Relaxed structures from a DFT study of interstitial Li in As2Te3 (C2/m)

They can include metastable forms and reference structures, such as a clean host or a free molecule. Learned potentials proposed many of the starting structures, and made any amorphous part.

A periodic cell (20 As, 1 Li and 30 Te atoms, charge +1), relaxed in r2SCAN+rVV10:
51
Lattice="-0.8559 0 9.9521 7.3066 -10.0542 0.0239 7.3066 10.0542 0.0239" pbc="T T T"
Te 5.415 -6.046 0.303
Te 5.478 -1.966 0.328
Te 12.693 -0.057 0.354
Te 5.361 1.996 0.395
Te 5.336 5.971 0.414
As 10.191 4.157 1.333
As 10.09 -4.097 1.352
As 3.033 -1.936 1.392
As 10.168 -0.138 1.375
As 2.826 2.018 1.378
Te 7.388 -8.101 2.649
Te 7.324 -4.032 2.631
Te 7.552 7.975 2.625
Te 7.46 0.043 2.788
Te 7.581 3.947 2.834
Te 3.754 -4.011 3.38
Te 10.781 -2.127 3.354
Te 3.653 0.023 3.377
Te 3.477 3.995 3.392
Te 11.117 1.99 3.501
As 8.294 -6.043 4.146
As 1.157 -0.032 4.119
As 8.32 -2.062 4.206
As 8.585 6.027 4.236
As 8.57 1.964 4.332
Li 5.845 8.265 4.68
As 12.129 0.441 5.444
As 5.196 -5.938 5.694
As 5.241 -1.979 5.747
As 5.389 2.004 5.821
As 5.426 5.91 5.952
Te 10.195 -4.082 6.596
Te 2.763 -2.01 6.619
Te 2.877 1.998 6.557
Te 9.904 -0.031 6.685
Te 10.044 4.055 6.655
Te 6.182 -8.025 7.042
Te 6.26 -3.982 7.213
Te 6.274 -0.028 7.308
Te 6.369 3.906 7.44
Te 6.31 7.967 7.353
As 3.625 -3.97 8.525
As 11.002 -2.048 8.527
As 3.57 0.061 8.529
As 10.849 2.047 8.587
As 3.603 4.001 8.569
Te 8.348 -6.112 9.528
Te 8.377 -2.037 9.59
Te 1.055 -0.033 9.577
Te 8.403 6.054 9.649
Te 8.359 2.014 9.677

A periodic cell (20 As, 1 Li and 30 Te atoms, charge +1), relaxed in r2SCAN+rVV10:
51
Lattice="-0.8559 0 9.9521 7.3066 -10.0542 0.0239 7.3066 10.0542 0.0239" pbc="T T T"
Te 5.54 -2.012 0.276
Te 5.401 -6.056 0.368
Te 12.621 -0.01 0.444
Te 5.403 2.039 0.363
Te 5.319 6.053 0.419
As 3.101 -2.012 1.338
As 10.077 0.042 1.446
As 2.878 1.989 1.389
As 10.183 4.042 1.415
As 10.086 -4.058 1.455
Te 7.63 8.05 2.531
Te 7.48 -8.09 2.705
Te 7.372 -4.058 2.719
Te 7.368 0.038 2.713
Te 7.469 4.078 2.699
Te 3.734 -4.039 3.362
Te 10.745 -2.003 3.352
Te 3.742 0.019 3.365
Te 10.893 2.003 3.42
Te 3.603 4.036 3.398
As 1.248 -0.035 4.123
As 8.549 6.074 4.144
As 8.423 -6.069 4.201
As 8.291 -2.01 4.215
As 8.406 2.051 4.194
Li 5.94 8.039 4.557
As 5.316 -2.009 5.735
As 5.346 -6.079 5.784
As 5.339 2.057 5.779
As 5.213 5.987 5.939
As 12.539 0.048 5.971
Te 2.849 -2.009 6.586
Te 10.044 0.008 6.642
Te 2.851 2.02 6.576
Te 10.161 4.015 6.595
Te 10.027 -4.024 6.651
Te 6.344 -4.032 7.215
Te 6.344 0.011 7.213
Te 6.321 4.024 7.345
Te 6.329 -8.038 7.36
Te 6.267 8.04 7.439
As 3.64 -4.058 8.493
As 3.65 0.035 8.496
As 10.865 2.018 8.631
As 3.555 4.016 8.606
As 10.782 -2.009 8.663
Te 8.335 -6.084 9.618
Te 1.146 -0.025 9.575
Te 8.336 2.065 9.609
Te 8.445 6.062 9.598
Te 8.271 -2.012 9.652

A periodic cell (40 As, 1 Li and 60 Te atoms, charge -1), relaxed in r2SCAN+rVV10:
101
Lattice="-14.6132 0 -0.0479 -6.4507 10.0542 -9.9761 -6.4507 -10.0542 -9.9761" pbc="T T T"
Te -14.866 0.009 -19.667
As -17.455 0.001 -18.683
Te -20.041 -0.027 -17.203
Te -12.605 -1.988 -17.138
Te -12.658 2.016 -17.056
Te -16.584 1.985 -16.888
Te -16.526 -1.954 -16.708
Te -23.698 0.034 -16.65
As -18.958 2.013 -15.755
As -11.558 -3.999 -15.591
As -18.907 -1.963 -15.617
As -11.497 0.038 -15.57
As -11.587 4.058 -15.558
Li -14.375 -1.278 -15.19
As -15.18 1.006 -14.456
As -22.408 -2.009 -14.387
As -22.406 1.997 -14.411
As -15.006 -4.098 -14.268
As -14.953 3.509 -14.221
Te -10.254 -6.007 -13.351
Te -17.506 -3.974 -13.362
Te -10.233 -1.992 -13.316
Te -17.413 0.16 -13.336
Te -10.229 2.008 -13.325
Te -17.395 3.939 -13.301
Te -10.226 6.012 -13.345
Te -21.337 -4.03 -12.897
Te -21.31 0.003 -12.896
Te -21.309 4.018 -12.889
Te -14.03 -6.134 -12.831
Te -13.949 6.138 -12.835
Te -13.932 -2.21 -12.732
Te -13.796 2.003 -12.363
As -16.481 -1.973 -11.494
As -16.456 5.972 -11.507
As -9.362 -8.055 -11.433
As -16.663 -6.029 -11.409
As -9.322 -4.027 -11.402
As -9.304 -0.023 -11.37
As -9.298 4.017 -11.379
As -9.351 8.024 -11.407
As -16.576 2 -11.264
Te -11.932 -8.033 -10.429
Te -19.198 -6.031 -10.35
Te -19.148 -1.977 -10.383
Te -19.107 6.025 -10.362
Te -11.906 7.962 -10.395
Te -11.883 -3.979 -10.341
Te -11.829 -0.032 -10.259
Te -19.133 2.032 -10.307
Te -11.841 4.025 -10.293
Te -15.698 -8.033 -9.707
Te -8.399 -6.056 -9.688
Te -15.69 -4.03 -9.687
Te -8.33 -2.037 -9.651
Te -8.336 2.013 -9.653
Te -8.352 6.052 -9.655
Te -15.616 8.074 -9.715
Te -15.641 -0.038 -9.592
Te -15.614 4.075 -9.594
As -10.977 -5.981 -8.682
As -18.105 8.034 -8.691
As -18.217 -8.018 -8.606
As -18.236 -3.977 -8.646
As -18.212 -0.034 -8.617
As -10.879 2.019 -8.562
As -18.174 4.085 -8.61
As -10.901 6.045 -8.609
As -10.847 -2.058 -8.532
Te -13.57 -5.997 -7.217
Te -6.236 -4.018 -7.105
Te -13.485 -2.037 -7.117
Te -6.21 0.021 -7.104
Te -13.492 2.011 -7.126
Te -6.186 4.035 -7.1
Te -13.514 6.064 -7.119
Te -17.325 -6.021 -6.679
Te -9.991 -4.126 -6.658
Te -17.317 -2.037 -6.686
Te -17.275 6.059 -6.655
Te -9.973 -0.02 -6.641
Te -17.268 2.007 -6.626
Te -9.985 4.052 -6.645
As -12.425 -4.048 -5.65
As -5.143 -2.003 -5.615
As -12.395 -0.008 -5.611
As -5.104 2.025 -5.596
As -12.409 4.043 -5.625
As -15.99 4.007 -4.468
As -15.937 -4.039 -4.412
As -8.582 -2.05 -4.378
As -15.976 -0.015 -4.442
As -8.664 1.983 -4.406
Te -11.06 -2.065 -3.398
Te -3.804 -0.024 -3.378
Te -11.12 2.005 -3.393
Te -14.885 -2.019 -2.903
Te -7.581 0.009 -2.911
Te -14.914 2 -2.938
As -10.193 -0.017 -1.48
Te -12.713 -0.019 -0.377

A periodic cell (40 As, 1 Li and 60 Te atoms, charge -1), relaxed in r2SCAN+rVV10:
101
Lattice="-14.6132 0 -0.0479 -6.4507 10.0542 -9.9761 -6.4507 -10.0542 -9.9761" pbc="T T T"
Te -14.807 -0.023 -19.595
As -17.474 -0.031 -18.48
Te -20.025 0.208 -17.24
Te -12.644 -2.002 -17.076
Te -12.621 2.031 -17.078
Te -23.722 -0.007 -16.658
Te -16.534 -2.161 -16.642
Te -16.453 1.97 -16.612
As -18.953 2.096 -15.703
As -11.546 -3.997 -15.562
As -11.547 0.01 -15.586
As -18.771 -3.001 -15.525
As -11.52 4.046 -15.532
Li -19.588 -0.725 -14.782
As -22.463 -2.037 -14.406
As -15.053 -0.038 -14.361
As -22.404 1.997 -14.385
As -15.101 4.011 -14.383
As -14.992 -4.014 -14.221
Te -17.523 4 -13.356
Te -10.244 6.05 -13.375
Te -10.184 -6.031 -13.318
Te -10.262 -2.034 -13.327
Te -17.432 -0.05 -13.267
Te -10.235 1.995 -13.346
Te -17.364 -3.984 -13.086
Te -21.302 -4.015 -12.921
Te -13.995 1.99 -12.885
Te -21.322 4.019 -12.904
Te -14.018 6.042 -12.88
Te -13.937 -6.058 -12.779
Te -13.92 -1.971 -12.769
Te -21.356 -0.015 -12.836
As -9.273 -8.08 -11.352
As -9.294 -4.036 -11.39
As -16.604 2.007 -11.393
As -9.333 3.969 -11.395
As -16.626 6.036 -11.438
As -9.299 8.087 -11.384
As -16.53 -6.072 -11.312
As -16.504 -2 -11.287
As -9.409 0.021 -11.306
Te -19.153 2.001 -10.352
Te -11.892 3.981 -10.407
Te -11.87 8.093 -10.406
Te -11.816 -8.025 -10.313
Te -19.109 -6.001 -10.315
Te -11.813 -4.024 -10.29
Te -19.094 -2.009 -10.315
Te -11.897 -0.018 -10.279
Te -19.169 6.044 -10.348
Te -15.623 -8.077 -9.655
Te -15.665 4.028 -9.71
Te -8.379 6.02 -9.694
Te -15.675 8.086 -9.739
Te -8.311 -6.025 -9.648
Te -15.572 -4.019 -9.568
Te -8.345 -1.978 -9.647
Te -15.603 0.093 -9.601
Te -8.404 2.03 -9.64
As -10.932 6.052 -8.735
As -18.184 -8.028 -8.597
As -10.844 -6.029 -8.591
As -18.144 -3.999 -8.57
As -18.159 0.031 -8.595
As -18.21 4.037 -8.621
As -18.201 8.078 -8.63
As -10.865 -1.982 -8.543
As -11.057 2.085 -8.489
Te -13.709 6.052 -7.638
Te -13.474 -5.922 -7.168
Te -13.558 1.915 -7.159
Te -6.143 -3.998 -7.088
Te -13.472 -2.008 -7.107
Te -6.173 0.019 -7.122
Te -6.2 4.039 -7.111
Te -17.284 2.042 -6.655
Te -10.109 4.112 -6.697
Te -17.275 6.047 -6.674
Te -17.254 -6.046 -6.648
Te -9.935 -4.006 -6.629
Te -17.256 -1.976 -6.647
Te -9.999 0.065 -6.625
As -12.549 4.552 -5.777
As -12.39 -3.985 -5.616
As -5.084 -1.984 -5.58
As -12.475 0.05 -5.641
As -5.122 2.041 -5.613
As -15.959 -4.027 -4.434
As -8.664 -1.993 -4.418
As -15.917 0.004 -4.413
As -8.629 2.052 -4.375
As -15.922 3.997 -4.443
Te -11.083 -1.977 -3.381
Te -11.061 2.125 -3.358
Te -3.743 0.036 -3.339
Te -14.853 -2.02 -2.924
Te -7.574 0.037 -2.91
Te -14.826 2.018 -2.919
As -10.207 0.056 -1.489
Te -12.727 0.039 -0.373

A periodic cell (20 As, 1 Li and 30 Te atoms, charge -1), relaxed in r2SCAN+rVV10:
51
Lattice="-0.8559 0 9.9521 7.3066 -10.0542 0.0239 7.3066 10.0542 0.0239" pbc="T T T"
Te 5.34 -2.008 0.436
Te 5.319 -6.025 0.465
Te 12.612 0.006 0.471
Te 5.38 1.975 0.486
Te 5.334 6.053 0.503
As 10.044 -3.989 1.317
As 10.069 0.017 1.391
As 2.816 1.92 1.367
As 2.861 -1.925 1.491
As 10.096 4.044 1.53
Te 7.332 -8.081 2.639
Te 7.264 -4.012 2.58
Te 7.247 0.008 2.697
Te 7.344 4.05 2.711
Te 7.319 8.059 2.81
Te 10.705 -2.055 3.32
Te 3.453 4.059 3.27
Te 3.487 -4.04 3.466
Te 3.529 0.038 3.496
Te 10.764 1.961 3.461
As 8.285 -6.015 4.083
As 8.226 -2.033 4.131
As 1.016 0.043 4.218
As 8.282 2.001 4.214
As 8.31 6.038 4.282
As 5.197 5.034 5.541
Li 11.865 -2.353 5.659
As 5.423 2.529 5.834
As 5.388 -6.014 5.92
As 5.436 -2.067 5.867
As 12.905 0.19 6.002
Te 10.208 -4.232 6.633
Te 2.893 -1.994 6.616
Te 10.325 -0.022 6.557
Te 2.964 2.062 6.616
Te 10.165 4.009 6.663
Te 6.403 -0.103 7.268
Te 6.343 -4.048 7.418
Te 6.513 8.202 7.356
Te 6.408 -7.88 7.548
Te 6.519 4.061 7.678
As 3.74 0.041 8.475
As 3.532 -3.967 8.627
As 11.056 -1.998 8.571
As 10.876 2.069 8.663
As 3.676 3.994 8.696
Te 8.376 -1.986 9.465
Te 8.387 -6.074 9.577
Te 1.1 -0.016 9.573
Te 8.326 2.016 9.62
Te 8.332 6.096 9.7

A periodic cell (40 As, 1 Li and 60 Te atoms, charge -1), relaxed in r2SCAN+rVV10:
101
Lattice="-14.6132 0 -0.0479 -6.4507 10.0542 -9.9761 -6.4507 -10.0542 -9.9761" pbc="T T T"
Te -14.806 -0.025 -19.672
As -17.355 0.036 -18.627
Te -12.688 -2.021 -17.104
Te -19.957 0.001 -17.149
Te -12.647 2.011 -17.102
Te -16.48 -2.079 -16.827
Te -23.765 -0.045 -16.668
Te -16.414 1.961 -16.649
As -18.888 -2.039 -15.734
As -11.613 -4 -15.567
As -11.597 -0.015 -15.609
As -18.831 1.999 -15.614
As -11.548 4.02 -15.583
As -15.15 -5.048 -14.52
As -22.37 -2.038 -14.412
As -22.411 1.989 -14.448
As -15.085 4.042 -14.361
Li -15.751 -2.504 -14.34
As -14.846 0.117 -14.238
Te -17.471 -4.28 -13.382
Te -10.206 -2.037 -13.357
Te -17.386 -0.054 -13.403
Te -10.234 1.961 -13.38
Te -17.554 4.005 -13.378
Te -10.269 6.034 -13.382
Te -10.233 -6.026 -13.337
Te -21.298 -4.045 -12.924
Te -21.303 -0.019 -12.917
Te -21.361 4.009 -12.934
Te -14.037 6.019 -12.86
Te -13.978 2.157 -12.76
Te -13.798 -1.815 -12.747
Te -13.802 -6.013 -12.385
As -9.356 3.987 -11.459
As -9.301 -8.049 -11.42
As -9.3 -4.028 -11.385
As -16.409 -2.015 -11.399
As -9.295 -0.027 -11.42
As -16.661 2.011 -11.412
As -16.672 6.059 -11.433
As -9.369 8.037 -11.43
As -16.539 -6.074 -11.258
Te -19.078 -2.037 -10.39
Te -19.192 1.984 -10.373
Te -11.922 3.983 -10.444
Te -19.208 6.043 -10.377
Te -11.921 8.107 -10.419
Te -11.844 -8.029 -10.322
Te -19.119 -6.038 -10.318
Te -11.811 -3.986 -10.258
Te -11.844 -0.06 -10.35
Te -8.324 -6.047 -9.68
Te -8.302 -1.997 -9.67
Te -15.667 0.016 -9.671
Te -8.376 2.019 -9.716
Te -15.726 4.027 -9.695
Te -8.416 6.002 -9.727
Te -15.677 8.007 -9.682
Te -15.631 -8.111 -9.581
Te -15.606 -3.997 -9.578
As -10.964 1.962 -8.706
As -10.998 6.022 -8.738
As -18.233 8.075 -8.66
As -18.21 -8.093 -8.617
As -10.856 -6.024 -8.57
As -18.179 -3.988 -8.613
As -18.237 -0.002 -8.639
As -18.25 4.051 -8.601
As -10.807 -1.945 -8.532
Te -13.583 6.056 -7.253
Te -13.548 1.971 -7.248
Te -13.465 -6.026 -7.118
Te -6.183 -4.021 -7.11
Te -13.449 -1.985 -7.127
Te -6.203 0.011 -7.117
Te -6.244 4.031 -7.083
Te -10.128 4.036 -6.931
Te -17.288 -1.985 -6.675
Te -9.971 0.101 -6.66
Te -17.32 2.02 -6.696
Te -17.347 6.014 -6.689
Te -17.267 -6.052 -6.646
Te -9.944 -4.019 -6.646
As -12.488 4.037 -5.78
As -12.41 0.048 -5.664
As -12.367 -4 -5.612
As -5.114 -2 -5.606
As -5.126 2.01 -5.59
As -15.995 -4.032 -4.479
As -15.963 4.014 -4.453
As -8.565 -1.988 -4.364
As -15.963 -0.009 -4.449
As -8.509 2.506 -4.245
Te -11.055 -1.96 -3.398
Te -3.792 0.023 -3.388
Te -10.943 2.085 -3.313
Te -14.897 -2.021 -2.952
Te -14.868 2.004 -2.95
Te -7.504 -0.125 -2.833
As -10.023 0.011 -1.509
Te -12.694 0.019 -0.412

A periodic cell (As2Te3), relaxed in HSE06:
{"group": "P-1", "cell": {"a": 9.989, "b": 12.429, "c": 12.429, "alpha": 107.99, "beta": 92.78, "gamma": 92.78}, "sites": [["As", "2i", 0.1398, 0.3054, 0.1055], ["As", "2i", 0.1399, 0.1055, 0.3054], ["As", "2i", 0.1403, 0.705, 0.705], ["As", "2i", 0.1403, 0.9054, 0.5052], ["As", "2i", 0.1403, 0.5052, 0.9053], ["As", "2i", 0.4175, 0.1026, 0.1025], ["As", "2i", 0.4178, 0.9027, 0.3024], ["As", "2i", 0.4178, 0.3026, 0.9027], ["As", "2i", 0.4179, 0.7026, 0.5024], ["As", "2i", 0.418, 0.5025, 0.7025], ["Te", "2i", 0.0345, 0.4694, 0.2694], ["Te", "2i", 0.0345, 0.2693, 0.4694], ["Te", "2i", 0.0348, 0.0691, 0.6693], ["Te", "2i", 0.0348, 0.6691, 0.0692], ["Te", "2i", 0.0349, 0.869, 0.8691], ["Te", "2i", 0.2688, 0.1267, 0.9267], ["Te", "2i", 0.2688, 0.9267, 0.1267], ["Te", "2i", 0.2692, 0.3266, 0.7267], ["Te", "2i", 0.2692, 0.7267, 0.3266], ["Te", "2i", 0.2694, 0.5266, 0.5265], ["Te", "2i", 0.338, 0.4669, 0.0668], ["Te", "2i", 0.338, 0.0669, 0.4668], ["Te", "2i", 0.338, 0.2669, 0.2668], ["Te", "2i", 0.3381, 0.8667, 0.6666], ["Te", "2i", 0.3381, 0.6667, 0.8667]]}

A periodic cell (20 As, 1 Li and 30 Te atoms, charge +1), relaxed in HSE06:
51
Lattice="-0.8559 0 9.9521 7.3066 -10.0542 0.0239 7.3066 10.0542 0.0239" pbc="T T T"
Te 5.432 -6.037 0.313
Te 5.433 -2.01 0.315
Te 12.649 0.002 0.393
Te 5.341 2.013 0.366
Te 5.334 6.032 0.353
As 10.092 -4.024 1.319
As 2.962 -2.027 1.358
As 10.156 0.053 1.426
As 2.845 1.954 1.41
As 10.268 4.037 1.383
Te 7.375 -4.018 2.613
Te 7.405 -8.065 2.694
Te 7.42 0.016 2.698
Te 7.52 4.05 2.685
Te 7.523 8.013 2.684
Te 3.736 -4.021 3.333
Li 5.421 6.033 3.274
Te 10.825 -1.944 3.427
Te 3.59 0.008 3.395
Te 10.896 1.996 3.414
Te 3.52 3.954 3.405
As 8.339 -6.004 4.131
As 8.342 -2.045 4.141
As 1.113 -0.005 4.157
As 8.421 2.015 4.186
As 8.589 6.03 4.171
As 5.311 -6.035 5.795
As 5.312 -2.013 5.79
As 12.601 -0.016 5.827
As 5.297 2.027 5.803
As 5.265 6.029 5.938
Te 10.088 -4.022 6.632
Te 2.843 -2.009 6.583
Te 10.131 0.003 6.635
Te 2.828 2 6.613
Te 10.145 4.021 6.606
Te 6.288 -8.059 7.263
Te 6.299 -4.021 7.265
Te 6.281 0.012 7.261
Te 6.286 4.006 7.326
Te 6.283 8.053 7.324
As 3.602 -4.023 8.519
As 3.58 0.014 8.55
As 10.841 -1.961 8.587
As 10.887 1.994 8.567
As 3.536 3.969 8.558
Te 8.351 -6.058 9.627
Te 8.348 -1.995 9.627
Te 1.083 -0.034 9.589
Te 8.392 2.043 9.616
Te 8.427 6.029 9.629

A periodic cell (20 As, 1 Li and 30 Te atoms, net moment 1 μB), relaxed in HSE06:
51
Lattice="-0.8559 0 9.9521 7.3066 -10.0542 0.0239 7.3066 10.0542 0.0239" pbc="T T T"
Te 5.358 -6.043 0.372
Te 5.375 -2.007 0.352
Te 12.697 -0.051 0.375
Te 5.319 1.98 0.353
Te 5.34 5.964 0.379
As 10.138 -4.046 1.338
As 10.158 -0.1 1.302
As 10.149 4.074 1.343
As 2.96 -2.014 1.439
As 2.824 2.02 1.366
Te 7.353 -4.045 2.642
Te 7.408 -0.031 2.648
Te 7.404 -8.072 2.676
Te 7.462 3.994 2.725
Te 7.455 8.017 2.713
Te 10.768 -2.079 3.328
Te 10.929 1.979 3.34
Te 3.609 -4.059 3.371
Te 3.605 -0.008 3.354
Te 3.517 4.02 3.366
As 8.345 -6.034 4.135
As 8.299 -2.043 4.136
As 1.139 0.007 4.145
As 8.463 1.947 4.14
As 8.453 5.997 4.193
Li 13.028 -1.561 4.825
As 12.374 0.804 5.501
As 5.256 -2.01 5.813
As 5.327 1.95 5.818
As 5.416 -5.979 5.918
As 5.46 5.848 5.914
Te 10.253 -4.066 6.585
Te 2.781 -2.06 6.613
Te 10.21 0.012 6.624
Te 2.842 1.976 6.571
Te 10.216 4 6.625
Te 6.253 -0.048 7.303
Te 6.379 7.849 7.319
Te 6.361 -7.945 7.393
Te 6.292 -3.916 7.36
Te 6.328 3.838 7.397
As 3.567 -4.037 8.548
As 11.081 -2.032 8.478
As 3.561 3.998 8.549
As 3.522 0.015 8.559
As 10.895 2.012 8.608
Te 8.425 -2.036 9.524
Te 8.345 -6.072 9.559
Te 1.046 -0.035 9.618
Te 8.385 1.985 9.589
Te 8.375 5.996 9.635

A periodic cell (20 As, 1 Li and 30 Te atoms, charge -1), relaxed in HSE06:
51
Lattice="-0.8559 0 9.9521 7.3066 -10.0542 0.0239 7.3066 10.0542 0.0239" pbc="T T T"
Te 5.371 -1.996 0.314
Te 5.336 2.034 0.296
Te 5.395 -5.99 0.404
Te 5.347 6.054 0.42
Te 12.696 0.009 0.525
As 10.125 -0.059 1.33
As 10.144 4.086 1.302
As 2.875 -2.123 1.36
As 2.891 1.986 1.401
As 10.123 -3.912 1.54
Te 7.407 0.094 2.588
Te 7.439 -3.877 2.657
Te 7.457 4.098 2.659
Te 7.536 7.994 2.805
Te 7.586 -8.124 2.997
Te 3.673 -4.059 3.327
Te 3.734 -0.027 3.348
Te 10.848 2.065 3.269
Te 3.743 4.07 3.348
Te 10.8 -1.915 3.472
As 8.283 -1.9 4.133
As 8.391 2.06 4.09
As 8.514 5.984 4.228
As 1.33 -0.132 4.3
As 8.831 -6.413 4.603
Li 6.351 -4.978 4.841
As 5.124 -7.102 5.519
As 5.077 2.111 5.649
As 5.253 -1.882 5.746
As 5.332 6.078 5.814
As 12.773 0.474 5.943
Te 2.569 2.075 6.517
Te 2.777 -2.052 6.588
Te 10.247 3.876 6.623
Te 10.15 -3.883 6.669
Te 10.316 0.064 6.661
Te 6.316 -3.757 7.223
Te 6.104 0.191 7.154
Te 6.168 3.977 7.191
Te 6.381 7.92 7.321
Te 6.486 -7.967 7.702
As 3.737 -4.145 8.376
As 11.058 -1.932 8.568
As 3.516 4.227 8.645
As 3.541 -0.14 8.663
As 10.968 1.997 8.714
Te 8.385 6.038 9.535
Te 8.433 -1.963 9.564
Te 8.406 2.025 9.585
Te 1.032 -0.027 9.699
Te 8.346 -5.939 9.754

A periodic cell (20 As, 1 Li and 30 Te atoms, net moment 1 μB), relaxed in HSE06:
51
Lattice="-0.8559 0 9.9521 7.3066 -10.0542 0.0239 7.3066 10.0542 0.0239" pbc="T T T"
Te 5.417 -6.044 0.346
Te 5.415 -1.999 0.347
Te 12.64 0.002 0.424
Te 5.33 2.008 0.401
Te 5.317 6.031 0.385
As 10.053 -4.023 1.283
As 2.936 -2.038 1.343
As 10.142 0.055 1.438
As 2.832 1.953 1.414
As 10.244 4.047 1.366
Te 7.3 -4.023 2.579
Te 7.447 4.058 2.647
Te 7.446 8.001 2.643
Te 7.34 -8.065 2.655
Te 7.344 0.017 2.657
Te 3.65 -4.023 3.342
Li 5.363 6.028 3.3
Te 10.75 -1.944 3.438
Te 3.501 0.008 3.399
Te 10.809 1.999 3.422
Te 3.44 3.949 3.415
As 8.249 -6 4.093
As 8.253 -2.045 4.094
As 1.008 -0.007 4.109
As 8.319 2.015 4.136
As 8.491 6.032 4.13
As 5.417 -6.037 5.841
As 5.417 -2.008 5.843
As 5.393 2.018 5.841
As 12.7 -0.012 5.864
As 5.369 6.03 5.99
Te 10.175 -4.022 6.632
Te 2.929 -2.006 6.576
Te 10.213 -0.002 6.631
Te 2.906 2.01 6.607
Te 10.235 4.015 6.599
Te 6.362 -8.06 7.305
Te 6.379 -4.022 7.304
Te 6.361 0.016 7.308
Te 6.351 3.985 7.363
Te 6.352 8.078 7.362
As 3.64 -4.022 8.525
As 3.604 0.021 8.545
As 10.867 -1.957 8.595
As 10.911 1.988 8.567
As 3.559 3.964 8.57
Te 8.358 -6.062 9.582
Te 8.36 -1.986 9.582
Te 1.105 -0.03 9.564
Te 8.413 2.035 9.588
Te 8.442 6.03 9.583

A periodic cell (20 As and 30 Te atoms), relaxed in DD-RSH-CAM:
50
Lattice="-0.8559 0 9.9521 7.3066 -10.0542 0.0239 7.3066 10.0542 0.0239" pbc="T T T"
Te 5.381 -6.032 0.371
Te 5.385 -2.01 0.369
Te 12.684 0.001 0.396
Te 5.384 2.012 0.369
Te 5.38 6.033 0.371
As 10.174 -4.023 1.434
As 2.871 -2.011 1.405
As 10.169 0 1.434
As 2.87 2.01 1.404
As 10.174 4.022 1.434
Te 7.456 -8.044 2.701
Te 7.454 -4.024 2.706
Te 7.453 0 2.707
Te 7.455 4.024 2.706
Te 7.456 8.044 2.701
Te 3.616 -4.022 3.39
Te 10.92 -2.011 3.414
Te 3.616 0 3.389
Te 10.921 2.01 3.414
Te 3.615 4.021 3.39
As 8.44 -6.037 4.196
As 8.438 -2.013 4.199
As 1.133 -0.001 4.169
As 8.438 2.011 4.198
As 8.44 6.035 4.196
As 5.318 -6.035 5.804
As 5.32 -2.011 5.802
As 12.625 0.001 5.831
As 5.319 2.013 5.802
As 5.317 6.037 5.804
Te 10.141 -4.021 6.61
Te 2.837 -2.01 6.586
Te 10.142 0 6.611
Te 2.837 2.011 6.586
Te 10.142 4.022 6.61
Te 6.302 -8.044 7.3
Te 6.303 -4.024 7.294
Te 6.305 0 7.294
Te 6.302 4.024 7.294
Te 6.301 8.044 7.299
As 3.584 -4.022 8.566
As 10.887 -2.01 8.596
As 3.588 0 8.566
As 10.887 2.01 8.596
As 3.583 4.023 8.566
Te 8.377 -6.033 9.629
Te 8.373 -2.011 9.631
Te 1.073 -0.001 9.603
Te 8.373 2.011 9.631
Te 8.377 6.032 9.629

A periodic cell (20 As, 1 Li and 30 Te atoms, charge +1), relaxed in DD-RSH-CAM:
51
Lattice="-0.8559 0 9.9521 7.3066 -10.0542 0.0239 7.3066 10.0542 0.0239" pbc="T T T"
Te 5.439 -6.04 0.32
Te 5.44 -2.009 0.322
Te 12.656 0.002 0.4
Te 5.347 2.014 0.372
Te 5.342 6.032 0.356
As 10.081 -4.025 1.327
As 2.952 -2.025 1.36
As 10.143 0.05 1.427
As 2.833 1.956 1.41
As 10.258 4.036 1.386
Te 7.371 -4.018 2.602
Te 7.405 -8.066 2.683
Te 7.42 0.018 2.69
Te 7.522 4.05 2.677
Te 7.526 8.013 2.674
Te 3.735 -4.021 3.336
Li 5.426 6.033 3.267
Te 10.824 -1.946 3.433
Te 3.59 0.008 3.399
Te 10.895 1.997 3.418
Te 3.52 3.956 3.41
As 8.328 -6.003 4.151
As 8.331 -2.046 4.16
As 1.105 -0.007 4.178
As 8.412 2.017 4.209
As 8.582 6.031 4.196
As 5.318 -6.034 5.774
As 5.319 -2.014 5.768
As 12.612 -0.017 5.804
As 5.308 2.027 5.779
As 5.272 6.029 5.923
Te 10.085 -4.021 6.628
Te 2.843 -2.009 6.578
Te 10.134 0.005 6.63
Te 2.832 1.999 6.608
Te 10.144 4.02 6.602
Te 6.287 -8.059 7.273
Te 6.299 -4.021 7.275
Te 6.281 0.011 7.268
Te 6.287 4.003 7.337
Te 6.284 8.056 7.337
As 3.612 -4.024 8.519
As 3.591 0.014 8.547
As 10.852 -1.963 8.585
As 10.898 1.994 8.565
As 3.548 3.973 8.556
Te 8.345 -6.061 9.619
Te 8.341 -1.993 9.619
Te 1.076 -0.034 9.581
Te 8.386 2.044 9.609
Te 8.419 6.03 9.621

A periodic cell (20 As, 1 Li and 30 Te atoms, net moment 1 μB), relaxed in DD-RSH-CAM:
51
Lattice="-0.8559 0 9.9521 7.3066 -10.0542 0.0239 7.3066 10.0542 0.0239" pbc="T T T"
Te 5.363 -6.044 0.383
Te 5.385 -2.006 0.354
Te 12.706 -0.046 0.396
Te 5.335 1.98 0.359
Te 5.353 5.965 0.395
As 10.143 -0.094 1.323
As 10.126 -4.049 1.35
As 2.952 -2.028 1.446
As 2.814 2.021 1.376
As 10.132 4.075 1.351
Te 7.336 -4.046 2.636
Te 7.387 -0.026 2.639
Te 7.394 -8.075 2.668
Te 7.45 3.989 2.718
Te 7.452 8.014 2.689
Te 10.758 -2.079 3.345
Te 10.938 1.983 3.339
Te 3.622 -4.066 3.387
Te 3.62 -0.001 3.365
Te 3.532 4.027 3.381
As 8.342 -6.035 4.137
As 8.273 -2.041 4.144
As 1.139 0.003 4.15
As 8.454 1.945 4.151
As 8.447 5.998 4.197
Li 13.033 -1.568 4.815
As 12.38 0.798 5.495
As 5.259 -2.009 5.787
As 5.333 1.958 5.801
As 5.43 -5.999 5.908
As 5.469 5.865 5.906
Te 10.248 -4.066 6.58
Te 2.774 -2.058 6.599
Te 10.202 0.008 6.621
Te 2.836 1.983 6.56
Te 10.212 3.99 6.612
Te 6.256 -0.051 7.298
Te 6.397 7.881 7.323
Te 6.377 -7.96 7.42
Te 6.299 -3.919 7.355
Te 6.342 3.847 7.402
As 3.581 -4.042 8.541
As 11.084 -2.031 8.489
As 3.535 0.014 8.549
As 3.573 3.994 8.546
As 10.906 2.007 8.61
Te 8.332 -6.069 9.55
Te 8.414 -2.038 9.521
Te 1.04 -0.037 9.61
Te 8.372 1.985 9.583
Te 8.366 6.003 9.622
